Monoclinic Nb2CO2Se from first principles

The starting structure is that of TaNO (P2_1/c), with Ta replaced by Nb and N replaced by equal parts of C and Se in one ordered arrangement.

Structure relaxed by PBEsol in the program GPAW.

Computing times, on virtual CPUs of a shared server
Method | k-points | One run
PBEsol (GPAW) | 4×5×5 | 3.1 min on 8 CPUs
One run is the wall time to compute the 12-atom cell from scratch, at fixed geometry with those k-points, plus any analysis of its bands, orbitals and charges, which differs between methods.

The formation energy's elemental references include diamond-cubic C.

data_Nb2CO2Se
_symmetry_space_group_name_H-M 'P21'
_symmetry_Int_Tables_number 4
_cell_length_a 5.874
_cell_length_b 5.103
_cell_length_c 6.557
_cell_angle_alpha 90
_cell_angle_beta 112.6
_cell_angle_gamma 90
loop_
_atom_site_label
_atom_site_fract_x
_atom_site_fract_y
_atom_site_fract_z
C1 0.171 0.1517 0.5549
O1 0.1355 0.7487 0.1246
O2 0.6253 0.8855 0.0457
Se1 0.5826 0.1672 0.4018
Nb1 0.4689 0.646 0.2047
Nb2 0.0315 0.4009 0.6905

Property | PBEsol
Band gap (eV) | 0.04
Formation energy (eV/atom) | −1.151
Volume per atom (Å³) | 15.12

The hybrid HSE06@PBE in the program GPAW has no result, as it needs a gap in the underlying bands, and they have none. The machine-learned potential SevenNet-l3i5+D3(BJ) has no result, as it relaxes the parent to another structure.